Computed properties of ScRhSe (F-43m)

This crystal was derived from ScRhTe (F-43m) by replacing Te by Se.

r2SCAN: meta-GGA DFT (VASP), gave the structure
r2SCAN0: hybrid DFT (VASP), relaxed for itself
PBEsol: plane-wave DFT (Quantum ESPRESSO), relaxed for itself
RPA@r2SCAN: random-phase approximation (VASP), at the r2SCAN geometry

Computing times, on virtual CPUs of a shared Intel Xeon server
Method | k-points | One run
r2SCAN (VASP) | 9×9×9 | not given
r2SCAN (GPAW) | 9×9×9 | 47 s on 2 CPUs
PBEsol (Quantum ESPRESSO) | 9×9×9 | not given
SCAN+rVV10 (VASP) | 9×9×9 | not given
MS2 (GPAW) | 9×9×9 | 56 s on 2 CPUs
r2SCAN0 (VASP) | 4×4×4 | not given
RPA@r2SCAN (VASP) | n/a | not given
One run is the wall time to compute the 3-atom cell from scratch, at fixed geometry with those k-points, plus any analysis of its bands, orbitals and charges, which differs between methods. Semilocal runs correct the energies, forces and stresses of r2SCAN0 (VASP) for a coarse k-mesh, and a single run's time leaves them out. The RPA's time for a cell covers about twenty starts of its program, on the primitive cell and several k-meshes, which count as one run.

The RPA's numerical error is about 5 meV per atom in a crystal with a clear gap and 15 in one without, or at times three times that, so it doesn't resolve smaller differences. r2SCAN0 is a global hybrid on r2SCAN. r2SCAN0 typically makes a semiconductor's gap 0.7 eV too wide.

Property | Method and value
Band gap (eV) | r2SCAN gives 0.00, r2SCAN0 gives 0.92, PBEsol gives 0.00
Formation energy (eV/atom) | r2SCAN gives −1.167, PBEsol gives −1.079, RPA@r2SCAN gives −1.079
Volume per atom (Å³) | r2SCAN gives 18.53, r2SCAN0 gives 18.12, PBEsol gives 18.04
Bulk modulus (GPa) | PBEsol gives 127
Shear modulus (GPa) | PBEsol gives 41
Debye temperature from elasticity (K) | PBEsol gives 308
Highest TO phonon at Γ (cm⁻¹) | PBEsol gives 236

It has no band gap in r2SCAN. The hybrid HSE06 in the program VASP has no result, as it failed a test of convergence.

At 0 K, PBEsol finds no imaginary vibration at the zone centre.

The crystal is cubic (F-43m). Its primitive cell in JSON:
{"lattice_angstrom": [[0.0, 3.0291, 3.0291], [3.0291, 0.0, 3.0291], [3.0291, 3.0291, 0.0]], "species": ["Sc", "Rh", "Se"], "fractional": [[0.0, 0.0, 0.0], [0.75, 0.75, 0.75], [0.5, 0.5, 0.5]]}